Hexagonal NbWCo4 from first principles

This crystal was modelled from TaWCo4 (P-6m2; itself made from TaCo2 by substitution) by replacing Ta by Nb.

r2SCAN: meta-GGA DFT (VASP), gave the structure
PBEsol: plane-wave DFT (VASP), relaxed for itself
PET-OMat-S: machine-learned potential, relaxed for itself

Computing times, on virtual CPUs of a shared Intel Xeon server
Method | k-points | One run
r2SCAN (VASP) | 8×8×4 | not given
r2SCAN (GPAW) | 8×8×4 | 3.9 min on 8 CPUs
PBEsol (VASP) | 8×8×4 | not given
PET-OMat-S | n/a | under 1 s on 1 CPU
One run is the wall time to compute the 12-atom cell from scratch, at fixed geometry with those k-points, plus any analysis of its bands, orbitals and charges, which differs between methods.

The properties listed below are for a state with no moment on Co. The density of states is a broadened average over interpolated bands, and can be 20% or more from the value at the Fermi level itself. The k-mesh alone can make changes of about 3% in the density of states, so its trend here is hardly resolved. A review of the runs doubts the formation energy from r2SCAN (VASP), as a missing or small moment may come from starting with too little spin, or none.

data_NbWCo4
_symmetry_space_group_name_H-M 'P-6m2'
_symmetry_Int_Tables_number 187
_cell_length_a 4.676
_cell_length_b 4.676
_cell_length_c 7.639
_cell_angle_alpha 90
_cell_angle_beta 90
_cell_angle_gamma 120
loop_
_atom_site_label
_atom_site_fract_x
_atom_site_fract_y
_atom_site_fract_z
Co1 0.1668 0.3335 0.5
Co2 0.3375 0.1688 0
Co3 0 0 0.2484
Nb1 0.3333 0.6667 0.1875
W1 0.6667 0.3333 0.3244

Property | Method and value
Formation energy (eV/atom) | r2SCAN gives 0.094, PBEsol gives −0.119, PET-OMat-S gives −0.061
Volume per atom (Å³) | r2SCAN gives 12.05, PBEsol gives 11.89, PET-OMat-S gives 12.36
Bulk modulus (GPa) | PET-OMat-S gives 215
Density of states within 0.4 eV of E_F (states/eV per atom) | r2SCAN gives 1.41, PBEsol gives 1.49

It has no band gap in r2SCAN, and the states at the Fermi level are mainly Co d.

At 0 K, PET-OMat-S finds no imaginary vibration in a supercell of 48 atoms. In r2SCAN it is unstable against its elements.